Relaxed structures: BaFe2S3

Shear strain was applied to BaFe2S3 between [100] and [001]. The strain is the decrease of the right angle between them, in hundredths of a radian. Only the atoms relaxed in the strained cells.

BaFe2S3 (Cmcm), +1.5% shear strain between [100] and [001], relaxed in PBEsol (VASP):
{"group": "C2/c", "cell": {"a": 8.588, "b": 10.377, "c": 5.108, "beta": 90.86}, "sites": [["Ba", "4e", 0, 0.3204, 0.25], ["Fe", "8f", 0.1459, 0.0009, 0.5008], ["S", "4e", 0, 0.1136, 0.75], ["S", "8f", 0.2075, 0.3886, 0.7482]]}

BaFe2S3 (Cmcm), +3% shear strain between [100] and [001], relaxed in PBEsol (VASP):
{"group": "C2/c", "cell": {"a": 8.589, "b": 10.377, "c": 5.108, "beta": 91.72}, "sites": [["Ba", "4e", 0, 0.3202, 0.25], ["Fe", "8f", 0.1458, 0.0019, 0.5016], ["S", "4e", 0, 0.1137, 0.75], ["S", "8f", 0.2075, 0.3887, 0.7465]]}

BaFe2S3 (Cmcm), +4.5% shear strain between [100] and [001], relaxed in PBEsol (VASP):
{"group": "C2/c", "cell": {"a": 8.59, "b": 10.377, "c": 5.109, "beta": 92.58}, "sites": [["Ba", "4e", 0, 0.32, 0.25], ["Fe", "8f", 0.1457, 0.0028, 0.5023], ["S", "4e", 0, 0.1137, 0.75], ["S", "8f", 0.2076, 0.3888, 0.7448]]}
